Orthorhombic TaNbSi2 from first principles

This crystal was derived from TiNbSi2 (Pmm2; itself made from TiSi by substitution) by replacing Ti by Ta.

How was it computed?
The DFT code relaxed the cell in PBEsol, with the DFT code's soft PAW datasets, plane waves to 420 eV, Gaussian smearing of 0.1 eV. A copy was also relaxed with the machine-learned potential PET-OMat-S and r2SCAN.

Computing times, on virtual CPUs of a shared Intel Xeon (Granite Rapids) server
Method | k-points | One run
PBEsol | 12×12×12 | 2 min on 1 CPU
r2SCAN | 12×12×12 | 77 s on 1 CPU
PET-OMat-S | n/a | under 1 s on 1 CPU
One run is the wall time to compute the 4-atom cell from scratch, at fixed geometry with those k-points, plus any analysis of its bands, orbitals and charges, which differs between methods.

A machine-learned potential finds that this structure, once disturbed, distorts and gains at least 49 meV per atom. The density of states is a broadened average over interpolated bands, and can be 20% or more from the value at the Fermi level itself. The Fermi velocity is from interpolated bands, which at times puts it 10 to 20% too low.

Where are the atoms?
The crystal is orthorhombic, Immm (No. 71), with a = 3.537 Å, b = 4.632 Å, c = 7.521 Å. Its sites are Si 4j (0, 1/2, 0.250); Ta 2c (0, 0, 1/2); Nb 2a (0, 0, 0).

What is known of its stability?
At 0 K, PBEsol finds it unstable, with imaginary vibration at the zone centre (down to 81i cm⁻¹).

What does the calculation predict?
Property | PBEsol | PET-OMat-S | r2SCAN
Formation energy (eV/atom) | −0.353 | −0.262 | −0.277
Volume per atom (Å³) | 15.40 | 15.93 | 15.62
Bulk modulus (GPa) | 185 | 165 | n/a
Density of states at E_F (states/eV per atom) | 0.47 | n/a | 0.44
Shear modulus (GPa) | 86 | 77 | n/a
Debye temperature from elasticity (K) | 417 | 394 | n/a
Highest phonon at Γ (cm⁻¹) | 402 | 378 | n/a
Mean Fermi velocity (10⁵ m/s) | 7.5 | n/a | 8.0

It has no band gap in PBEsol, and the states at the Fermi level are mainly Nb d and Ta d.